Orthorhombic Ti8Co7Al15 from first principles

The starting structure is that of Ti8Rh7Al15 (Imm2), with Rh replaced by Co.

VASP relaxed the atoms and the lattice in PBE, with PBE PAW potentials (Al, Ti_pv, Co), a 520 eV cutoff, Gaussian smearing of 0.1 eV and 4×4×4 k-points along the computed cell's own vectors. The spins are collinear and spin–orbit coupling is left out, so no moment has an orbital part. An atom's moment is the part within a sphere round it, so the atoms' moments needn't add up to the cell's.

Computing times, on virtual CPUs of a shared server
Method | k-points | Work | Runs | Total CPU time
PBE (VASP) | 4×4×4 | 1 cell of 30 atoms, relaxed | 4 | 5.1 h
A total includes any relaxation, mostly from another method's geometry, and further runs for band edges, spin states, other properties or references, whose cells and meshes can differ.

The PBE formation energy is against the pure elements, each relaxed by the same method, and has no fitted corrections. In a test on known compounds, such values lay typically 0.05 eV per atom from measured enthalpies, and over 0.18 in one case of ten. It doesn't show whether the crystal is stable against other compounds.

The crystal is orthorhombic, Imm2 (No. 44), with a = 8.402 Å, b = 8.437 Å, c = 11.907 Å. These and the sites are of the conventional cell, and the computed one has 30 atoms.

Element | Site | Position | Spin moment in PBE (μB)
Al | 2a | 0, 0, 0.5032 | 0.00
Al | 4c | 0.3155, 0, 0.3429 | 0.00
Al | 4d | 0, 0.3095, 0.6560 | 0.00
Al | 4c | 0.3126, 0, 0.6571 | 0.00
Al | 4d | 0, 0.3147, 0.3434 | 0.00
Al | 4d | 0, 0.2404, 0.8794 | 0.00
Al | 4c | 0.2420, 0, 0.8797 | 0.00
Al | 4d | 0, 0.2415, 0.1212 | 0.00
Ti | 8e | 0.2163, 0.2130, 0.4971 | 0.00
Ti | 2a | 0, 0, 0.2888 | 0.00
Ti | 2a | 0, 0, 0.7177 | 0.00
Ti | 4c | 0.2414, 0, 0.1201 | 0.00
Co | 8e | 0.2498, 0.2474, 0.2495 | 0.00
Co | 2b | 1/2, 0, 0.0028 | 0.00
Co | 2b | 0, 1/2, 0.0001 | 0.00
Co | 2a | 0, 0, 0.0020 | 0.00

Net spin moment of the 30-atom cell: PBE gives 0.00 μB
Formation energy: PBE gives −0.551 eV/atom
Volume: PBE gives 14.07 Å³ per atom

In PBE the state given has no atom with a moment of 0.1 μB or more, and no gap or one of under 0.1 eV. Its spins started with sizes of 2.5 μB on Co. The crystal was first relaxed from a start with parallel spins, and two other patterns of signs were then tried at that geometry. Both ended with much the same moments as the first. An order that wasn't tried may lie lower. The relaxation kept the symmetry of the atoms and their starting spins. Any distortions of under 0.02 Å were then averaged out.